Computed properties of Mo2PtNi (I4/mmm)

Mo2PtNi was modelled from Mo2RuNi (I4/mmm) by replacing Ru by Pt.

Our DFT code relaxed the cell in r2SCAN, with our DFT code's soft PAW datasets, plane waves to 500 eV, Gaussian smearing of 0.1 eV. A copy was also relaxed with PBEsol (our DFT code).

Computing times, on virtual CPUs of a shared AMD EPYC server
Method | k-points | One run
r2SCAN (our DFT code) | 14×14×14 | 47 s on 1 CPU
PBEsol (our DFT code) | 14×14×14 | 36 s on 1 CPU
SCAN (VASP) | 14×14×14 | not given
HSE06 (our DFT code) | 11×11×11 | 36 s on 8 CPUs
HISS+SOC (our DFT code) | 11×11×11 | 2.8 min on 16 CPUs
One run is the wall time to compute the 4-atom cell from scratch, at fixed geometry with those k-points, plus any analysis of its bands, orbitals and charges, which differs between methods.

The properties listed below are for a state with no moment on Ni. The plasma energy is the unscreened one, from the bands' slopes on the Fermi surface, which was sampled on a fine grid of its own, and not on the k-mesh. It is not the plasmon's energy, which is shifted by transitions between bands. Among metals that have been measured, Drude fits to optical data mostly come within 10% of such values for simple and noble metals. They are up to about 40% lower for transition metals and their compounds, and lower still for strongly correlated ones. The mean over directions is a root mean square. Spin-orbit coupling can matter with Pt: in tests on metals with 5d elements, it lowered the plasma energy by 5% typically and 17% at most. The resistivity is only the part that phonons cause in a perfect, ordered crystal, by the Boltzmann equation with harmonic phonons and no thermal expansion. In tests, half of 74 compounds measured 1.1 to 2 times r2SCAN's value, or 1.2 to 2.1 times PBEsol's, in part from their defects. A quarter measured more, carbides often several times as much, and a few about a third less than was computed. Spin-orbit coupling is left out, and can matter with Pt: in tests with Ta, W, Re, Ir and Pt, leaving it out put the resistivity 4 to 36% low. The mean over directions is the inverse of the mean conductivity, and is near a polycrystal's value.

The crystal is tetragonal, I4/mmm (No. 139), with a = 3.724 Å, c = 8.132 Å. Its sites are Ni 2a (0, 0, 0); Mo 4d (0, 1/2, 1/4); Pt 2b (0, 0, 1/2).

At 0 K, r2SCAN finds no imaginary vibration in a supercell of 500 atoms.

Formation energy (eV/atom): r2SCAN gives −0.126, PBEsol gives −0.159
Volume per atom (Å³): r2SCAN gives 14.10, PBEsol gives 13.88
Resistivity from phonons at 300 K (mean over directions), in μΩ cm: r2SCAN gives 22.3, PBEsol gives 20.0
Drude plasma energy (mean over directions), in eV: r2SCAN gives 5.62, PBEsol gives 5.90

It has no band gap in r2SCAN, and the states at the Fermi level are mainly Mo d and Ni d. It has none in HSE06 or HISS+SOC either.